Relaxed structures: Au2In2BiSb

The amount of Sn in Au2In2BiSb was varied, by putting it in place of one In atom (site 1 of 2) in cells of 24 and 12 atoms. In each cell the atoms and the lattice relaxed.

Au2In2BiSb (P-4m2), relaxed in PBEsol (VASP):
{"group": "P-4m2", "cell": {"a": 4.74, "c": 6.72}, "sites": [["Au", "2g", 0, 0.5, 0.2678], ["Bi", "1b", 0.5, 0.5, 0], ["In", "1c", 0.5, 0.5, 0.5], ["In", "1d", 0, 0, 0.5], ["Sb", "1a", 0, 0, 0]]}

Au2In2BiSb (P-4m2), relaxed in LDA (SIESTA):
{"group": "P-4m2", "cell": {"a": 4.719, "c": 6.697}, "sites": [["Au", "2g", 0, 0.5, 0.27], ["Bi", "1b", 0.5, 0.5, 0], ["In", "1c", 0.5, 0.5, 0.5], ["In", "1d", 0, 0, 0.5], ["Sb", "1a", 0, 0, 0]]}

Sn substituting for In (site 1 of 2) in Au2In2BiSb (P-4m2), 12.5% Sn, relaxed in r2SCAN (VASP):
{"group": "I-4m2", "cell": {"a": 9.59, "c": 13.506}, "sites": [["Au", "8i", 0, 0.2488, 0.8862], ["Au", "8i", 0, 0.252, 0.3863], ["Bi", "8h", 0.2498, 0.2502, 0.75], ["In", "2a", 0, 0, 0], ["In", "4f", 0, 0.5, 0.5011], ["In", "8g", 0.2484, 0.2484, 0], ["Sb", "2c", 0, 0.5, 0.25], ["Sb", "2d", 0, 0.5, 0.75], ["Sb", "4e", 0, 0, 0.2476], ["Sn", "2b", 0, 0, 0.5]]}

Sn substituting for In (site 1 of 2) in Au2In2BiSb (P-4m2), 12.5% Sn, relaxed in PBEsol (VASP):
{"group": "I-4m2", "cell": {"a": 9.521, "c": 13.369}, "sites": [["Au", "8i", 0, 0.2487, 0.8838], ["Au", "8i", 0, 0.2518, 0.3841], ["Bi", "8h", 0.2498, 0.2502, 0.75], ["In", "2a", 0, 0, 0], ["In", "4f", 0, 0.5, 0.5012], ["In", "8g", 0.2484, 0.2484, 0], ["Sb", "2c", 0, 0.5, 0.25], ["Sb", "2d", 0, 0.5, 0.75], ["Sb", "4e", 0, 0, 0.2486], ["Sn", "2b", 0, 0, 0.5]]}

Sn substituting for In (site 1 of 2) in Au2In2BiSb (P-4m2), 12.5% Sn, relaxed in LDA (SIESTA):
{"group": "I-4m2", "cell": {"a": 9.491, "c": 13.301}, "sites": [["Au", "8i", 0, 0.2493, 0.885], ["Au", "8i", 0, 0.2518, 0.3848], ["Bi", "8h", 0.2497, 0.2503, 0.75], ["In", "2a", 0, 0, 0], ["In", "4f", 0, 0.5, 0.5009], ["In", "8g", 0.2485, 0.2485, 0], ["Sb", "2c", 0, 0.5, 0.25], ["Sb", "2d", 0, 0.5, 0.75], ["Sb", "4e", 0, 0, 0.2483], ["Sn", "2b", 0, 0, 0.5]]}

Sn substituting for In (site 1 of 2) in Au2In2BiSb (P-4m2), 25% Sn, relaxed in r2SCAN (VASP):
{"group": "I-42m", "cell": {"a": 6.82, "c": 13.407}, "sites": [["Au", "8i", 0.2499, 0.2499, 0.886], ["Bi", "4d", 0, 0.5, 0.25], ["In", "2b", 0, 0, 0.5], ["In", "4c", 0, 0.5, 0], ["Sb", "4e", 0, 0, 0.2546], ["Sn", "2a", 0, 0, 0]]}

Sn substituting for In (site 1 of 2) in Au2In2BiSb (P-4m2), 25% Sn, relaxed in PBEsol (VASP):
{"group": "I-42m", "cell": {"a": 6.759, "c": 13.313}, "sites": [["Au", "8i", 0.2497, 0.2497, 0.8838], ["Bi", "4d", 0, 0.5, 0.25], ["In", "2b", 0, 0, 0.5], ["In", "4c", 0, 0.5, 0], ["Sb", "4e", 0, 0, 0.2532], ["Sn", "2a", 0, 0, 0]]}

Sn substituting for In (site 1 of 2) in Au2In2BiSb (P-4m2), 25% Sn, relaxed in LDA (SIESTA):
{"group": "I-42m", "cell": {"a": 6.735, "c": 13.261}, "sites": [["Au", "8i", 0.2498, 0.2498, 0.3847], ["Bi", "4d", 0, 0.5, 0.25], ["In", "2b", 0, 0, 0.5], ["In", "4c", 0, 0.5, 0], ["Sb", "4e", 0, 0, 0.2529], ["Sn", "2a", 0, 0, 0]]}
